Relaxed structures: Ga7AlP3As5

The amount of Si in Ga7AlP3As5 was varied, by putting it in place of one Ga atom (site 4 of 7) in cells of 32 and 16 atoms. In each cell the atoms and the lattice relaxed.

Si substituting for Ga (site 4 of 7) in Ga7AlP3As5 (Pm), 7.14% Si, relaxed in PBEsol (VASP):
32
Lattice="-6.8303 3.9627 -0.0138 -6.8303 -3.9627 -0.0138 4.5719 0 12.8712" pbc="T T T"
Ga -10.194 -1.97 0.033
Ga -10.194 1.97 0.033
P -3.386 -1.975 2.418
As -6.837 0 2.385
As -0.008 0 2.412
P -3.386 1.975 2.418
Ga -5.631 -1.98 3.142
Ga -5.631 1.98 3.142
Ga -9.162 0 3.22
Ga -2.323 0 3.227
As -5.676 -1.978 5.584
P -9.107 0 5.609
P -2.275 0 5.593
As -5.676 1.978 5.584
Ga -1.178 -1.969 6.349
Ga -1.178 1.969 6.349
Ga -11.348 0 6.371
Ga -4.496 0 6.382
As -1.125 -1.971 8.838
As -4.506 0 8.83
As -1.125 1.971 8.838
As 2.27 0 8.878
Si -0.007 0 9.632
Al -3.42 -1.966 9.749
Ga -6.779 0 9.656
Al -3.42 1.966 9.749
As 0.028 0 12.033
P -3.403 -1.984 12.094
As -6.806 0 12.085
P -3.403 1.984 12.094
Ga -2.322 0 12.818
Ga 4.52 0 12.853

Si substituting for Ga (site 4 of 7) in Ga7AlP3As5 (Pm), 14.3% Si, relaxed in PBEsol (VASP):
16
Lattice="0 -3.9758 0 -6.7994 0 -0.0062 2.2624 0 -12.8161" pbc="T T T"
Ga -1.078 -1.988 -12.778
P -1.111 -1.988 -10.41
As -4.537 0 -10.431
Ga -3.347 -1.988 -9.681
Ga -0.054 0 -9.598
As -3.391 -1.988 -7.242
P -0.015 0 -7.212
Ga 1.078 -1.988 -6.499
Ga -2.242 0 -6.446
As -5.648 -1.988 -3.995
As -2.275 0 -3.974
Si -4.538 0 -3.206
Al -1.159 -1.988 -3.079
P -1.129 -1.988 -0.751
As -4.519 0 -0.822
Ga -0.063 0 -0.042
